Crystal record: MgRh2CoC (P4/mmm)

The starting structure is a calculated one from the Alexandria database (agm001625936).

Structure relaxed by r2SCAN in our DFT code. Relaxed separately: the hybrid HSE06 (our DFT code) and PBEsol (our DFT code).

Computing times, on virtual CPUs of a shared AMD EPYC server
Method | k-points | One run
r2SCAN (our DFT code) | 9×9×10 | 59 s on 1 CPU
r2SCAN (VASP) | 9×9×10 | not given
PBEsol (our DFT code) | 9×9×10 | 34 s on 1 CPU
MS-B86bl (VASP) | 9×9×10 | not given
MS2 (VASP) | 9×9×10 | not given
HSE06 (our DFT code) | 7×7×8 | 78 s on 4 CPUs
RPA@PBEsol (VASP) | n/a | not given
PBEsol+DMFT (w2dynamics) | 14×14×14 | not given
One run is the wall time to compute the 5-atom cell from scratch, at fixed geometry with those k-points, plus any analysis of its bands, orbitals and charges, which differs between methods. The RPA's time for a cell covers about twenty starts of its program, on the primitive cell and several k-meshes, which count as one run. DMFT's k-points and times are for primitive cells, which can have fewer atoms, and one run covers its bands and all the iterations of its loop.

r2SCAN tends to overstate a metal's moments. The formation energy's elemental references include diamond-cubic C. HSE06 tends to make a metal's bands too wide and its moments too large, so a GGA is often nearer to measurement. The density of states is a broadened average over interpolated bands, and can be 20% or more from the value at the Fermi level itself. Bulk MgRh2CoC was computed with parallel spins. At its relaxed geometry under PBEsol, one antiparallel start ends within 15 meV per magnetic atom, so the true order is left open. That test may not hold for r2SCAN, which finds much larger moments. A review of the runs doubts the bulk modulus and density of states from HSE06 (our DFT code), as the run may have ended in a false, metastable or unconverged electronic or spin state.

The crystal is tetragonal (P4/mmm). Its primitive cell in fractional coordinates:
a, b, c = 4.043, 4.043, 3.777 Å; α, β, γ = 90°, 90°, 90°
C 0.5 0.5 0.5
Mg 0 0 0
Co 0.5 0.5 0
Rh 0 0.5 0.5
Rh 0.5 0 0.5

Property | r2SCAN | HSE06 | PBEsol
Formation energy (eV/atom) | −0.211 | n/a | −0.215
Spin moment per atom (μB) | 0.22 | 0.42 | 0.17
Volume per atom (Å³) | 12.35 | n/a | 12.10
Bulk modulus (GPa) | 198 | n/a | 212
Density of states at E_F (states/eV per atom) | 0.38 | 0.27 | 0.70

It has no band gap in r2SCAN, and the states at the Fermi level are mainly Rh d and Co d. It has none in HSE06 either. Local-orbital LDA in the program SIESTA disagrees on the spin moment per atom, giving 0.00 μB. Dynamical mean-field theory (PBEsol+DMFT in w2dynamics; U = 7.3 eV and J = 0.88 eV on Co d; U = 4.5 eV and J = 0.67 eV on Rh d) describes the paramagnet at 600 K. Such results depend on U and J. The paramagnet is a metal whose quasiparticles are damped, so its mass enhancement is rough. It has a mass enhancement of 2.6 and unscreened d moments of up to 0.9 μB.

At 0 K, PBEsol finds no imaginary vibration at the zone centre, though HSE06 finds it unstable against strain. The RPA's numerical error is about 5 meV per atom in a crystal with a clear gap and 15 in one without (40 in a magnetic metal), or at times three times that, so it doesn't resolve smaller differences. Its formation energies count from magnetic elements whose own energies can be 0.1 to 0.2 eV per atom off. In RPA@PBEsol (VASP), at the r2SCAN geometry and so with some strain energy, this crystal's formation energy from the elements is −0.166 eV/atom.